FeCoNi4 (P21/m)

The starting structure is a calculated one from the Alexandria database (agm003736122).

Method
Structure relaxed by r2SCAN in our DFT code. Also run on that structure: the hybrid HSE06 (our DFT code). Relaxed separately: PBEsol (our DFT code) and the machine-learned potential PET-OMat-S.

Computing times, on virtual CPUs of a shared AMD EPYC server
Method | k-points | One run
r2SCAN (our DFT code) | 8×7×6 | 3.1 min on 2 CPUs
r2SCAN (VASP) | 8×7×6 | not given
PBEsol (our DFT code) | 8×7×6 | 97 s on 2 CPUs
r2SCAN (our DFT code, second run) | 8×7×6 | 1.8 min on 2 CPUs
HSE06 (our DFT code) | 8×7×6 | 4.4 min on 16 CPUs
PET-OMat-S | n/a | under 1 s on 1 CPU
PBEsol+DMFT (w2dynamics) | 8×8×6 | not given
One run is the wall time to compute the 12-atom cell from scratch, at fixed geometry with those k-points, plus any analysis of its bands, orbitals and charges, which differs between methods. DMFT's k-points and times are for primitive cells, which can have fewer atoms, and one run covers its bands and all the iterations of its loop.

r2SCAN tends to overstate a metal's moments. HSE06 tends to make a metal's bands too wide and its moments too large, so a GGA is often nearer to measurement. The density of states is a broadened average over interpolated bands, and can be 20% or more from the value at the Fermi level itself. The spins were started parallel, and another order may lie lower.

Structure
The crystal is monoclinic (P21/m). Its primitive cell in POSCAR format:
FeCoNi4
1.0
4.3075 0 -0.0023
0 4.9333 0
-0.017 0 6.0734
Fe Co Ni
2 2 8
Direct
0.1675 0.25 0.6664
0.8325 0.75 0.3336
0 0 0
0 0.5 0
0.5041 0.25 0.004
0.4959 0.75 0.996
0.8311 0.25 0.3384
0.1689 0.75 0.6616
0.3326 0.003 0.33
0.6674 0.997 0.67
0.6674 0.503 0.67
0.3326 0.497 0.33

Properties
Property | Method and value
Formation energy (eV/atom) | r2SCAN gives −0.053, PBEsol gives −0.034, PET-OMat-S gives −0.041
Spin moment per atom (μB) | r2SCAN gives 1.26, HSE06 gives 1.38, PBEsol gives 1.11
Volume per atom (Å³) | r2SCAN gives 10.75, PBEsol gives 10.51, PET-OMat-S gives 10.91
Bulk modulus (GPa) | PET-OMat-S gives 178
Density of states within 0.4 eV of E_F (states/eV per atom) | r2SCAN gives 0.86, HSE06 gives 0.30, PBEsol gives 1.12

It has no band gap in r2SCAN, and the states at the Fermi level are mainly Ni d. It has none in HSE06 either. Dynamical mean-field theory (PBEsol+DMFT in w2dynamics; U = 7.3 eV and J = 0.88 eV on Co d; U = 6.6 eV and J = 0.82 eV on Fe d; U = 8.5 eV and J = 0.93 eV on Ni d) describes the paramagnet at 600 K. Such results depend on U and J. The paramagnet is a bad metal, in which d electrons of Fe scatter too strongly to form quasiparticles, so it has no mass enhancement. It has unscreened d moments of up to 2.4 μB.

Stability
At 0 K, PET-OMat-S finds no imaginary vibration in a supercell of 48 atoms.